Relaxed structures: AuGa2Se4

One point defect at a time was put into AuGa2Se4: Au vacancy; Ga-on-Au antisite; Ga interstitial. The perfect cell has 28 atoms. Its lattice was held, and the atoms relaxed.

A neutral Au vacancy in AuGa2Se4 (P-42m), 28-atom cell, relaxed in r2SCAN:
{"group": "I-42m", "cell": {"a": 10.672, "c": 12.314}, "sites": [["Au", "2b", 0, 0, 0.5], ["Au", "4c", 0, 0.5, 0], ["Ga", "16j", 0.0172, 0.2538, 0.7293], ["Se", "8i", 0.08, 0.08, 0.1558], ["Se", "8i", 0.1551, 0.1551, 0.6029], ["Se", "16j", 0.133, 0.3606, 0.87]]}

A neutral Au vacancy in AuGa2Se4 (P-42m), 28-atom cell, relaxed in PBEsol:
{"group": "I-42m", "cell": {"a": 10.563, "c": 12.172}, "sites": [["Au", "2b", 0, 0, 0.5], ["Au", "4c", 0, 0.5, 0], ["Ga", "16j", 0.0164, 0.2535, 0.7288], ["Se", "8i", 0.081, 0.081, 0.1537], ["Se", "8i", 0.1559, 0.1559, 0.5993], ["Se", "16j", 0.1337, 0.3581, 0.8731]]}

A neutral Ga-on-Au antisite in AuGa2Se4 (P-42m), 28-atom cell, relaxed in r2SCAN:
{"group": "I-42m", "cell": {"a": 10.672, "c": 12.314}, "sites": [["Au", "2b", 0, 0, 0.5], ["Au", "4c", 0, 0.5, 0], ["Ga", "2a", 0, 0, 0], ["Ga", "16j", 0.004, 0.2497, 0.7572], ["Se", "8i", 0.1321, 0.1321, 0.635], ["Se", "8i", 0.1337, 0.1337, 0.1137], ["Se", "16j", 0.1294, 0.3577, 0.3712]]}

A neutral Ga-on-Au antisite in AuGa2Se4 (P-42m), 28-atom cell, relaxed in PBEsol:
{"group": "I-42m", "cell": {"a": 10.563, "c": 12.172}, "sites": [["Au", "2b", 0, 0, 0.5], ["Au", "4c", 0, 0.5, 0], ["Ga", "2a", 0, 0, 0], ["Ga", "16j", 0.0037, 0.2495, 0.7562], ["Se", "8i", 0.1344, 0.1344, 0.6307], ["Se", "8i", 0.1364, 0.1364, 0.1126], ["Se", "16j", 0.1321, 0.3564, 0.3743]]}

A neutral Ga interstitial in AuGa2Se4 (P-42m), 28-atom cell, relaxed in r2SCAN:
29
Lattice="-5.336 -5.336 -6.157 -5.336 5.336 6.157 5.336 5.336 -6.157" pbc="T T T"
Se -1.543 1.543 -7.565
Ga -0.13 0.131 -6.145
Au -5.034 5.033 -5.925
Se -1.562 -1.293 -4.769
Se 1.293 1.564 -4.768
Se -4.018 -3.751 -4.537
Se -6.632 -1.154 -4.509
Se -4.057 1.667 -4.53
Se 3.752 4.017 -4.535
Se -1.667 4.057 -4.528
Se 1.155 6.63 -4.508
Ga -2.841 0.153 -3.153
Ga -0.153 2.842 -3.15
Ga -5.399 -2.576 -2.982
Ga -5.568 2.776 -3.02
Ga 2.575 5.398 -2.981
Ga -2.777 5.569 -3.021
Se -1.263 1.261 -1.715
Se -3.919 -1.312 -1.563
Se -7.039 1.569 -1.56
Se 1.312 3.918 -1.561
Se -1.569 7.041 -1.562
Se -4.088 4.089 -1.485
Au -5.7 -0.127 -0.234
Au 0.123 5.699 -0.234
Au -2.392 2.396 0.195
Ga -5.469 2.823 3.004
Ga -2.824 5.471 3.006
Se -3.935 3.934 4.45

A neutral Ga interstitial in AuGa2Se4 (P-42m), 28-atom cell, relaxed in PBEsol:
29
Lattice="-5.2815 -5.2815 -6.0861 -5.2815 5.2815 6.0861 5.2815 5.2815 -6.0861" pbc="T T T"
Se -3.948 -1.426 -7.588
Se 1.425 3.948 -7.588
Se -1.56 1.56 -7.471
Ga -0.139 0.138 -6.068
Au -4.996 4.995 -5.859
Se -1.584 -1.312 -4.741
Se 1.311 1.584 -4.74
Se -3.945 -3.693 -4.538
Se -6.535 -1.112 -4.496
Se -3.975 1.672 -4.501
Se 3.693 3.944 -4.538
Se -1.671 3.976 -4.501
Se 1.115 6.537 -4.495
Ga -2.799 0.14 -3.096
Ga -0.141 2.799 -3.096
Ga -5.337 -2.554 -2.957
Ga -5.516 2.737 -2.988
Ga 2.555 5.336 -2.957
Ga -2.739 5.514 -2.989
Se -1.228 1.228 -1.626
Se -6.986 1.571 -1.493
Se -4.035 4.034 -1.46
Se -1.573 6.985 -1.494
Au -5.628 -0.117 -0.223
Au 0.12 5.633 -0.227
Au -2.458 2.462 0.176
Ga -5.43 2.789 2.968
Ga -2.79 5.428 2.969
Se -3.865 3.864 4.411

A neutral Ga interstitial in AuGa2Se4 (P-42m), 28-atom cell, relaxed in r2SCAN+rVV10:
29
Lattice="-5.2987 -5.2987 -6.1056 -5.2987 5.2987 6.1056 5.2987 5.2987 -6.1056" pbc="T T T"
Se -1.541 1.542 -7.486
Ga -0.125 0.126 -6.093
Au -4.994 4.992 -5.867
Se -1.566 -1.298 -4.749
Se 1.298 1.566 -4.748
Se -3.982 -3.707 -4.517
Se -6.575 -1.132 -4.475
Se -4.019 1.67 -4.503
Se -1.671 4.019 -4.505
Se 3.707 3.981 -4.516
Se 1.135 6.576 -4.477
Ga -2.821 0.148 -3.131
Ga -0.149 2.822 -3.131
Ga -5.536 2.757 -2.995
Ga 2.556 5.36 -2.95
Ga -2.759 5.535 -2.997
Ga -5.359 -2.556 -2.95
Se -1.234 1.235 -1.699
Se -3.874 -1.309 -1.53
Se -7.006 1.574 -1.524
Se 1.308 3.875 -1.531
Se -4.05 4.05 -1.47
Se -1.574 7.004 -1.527
Au -5.653 -0.116 -0.235
Au 0.116 5.657 -0.236
Au -2.37 2.376 0.197
Ga -5.443 2.806 2.98
Ga -2.807 5.443 2.982
Se -3.892 3.89 4.416
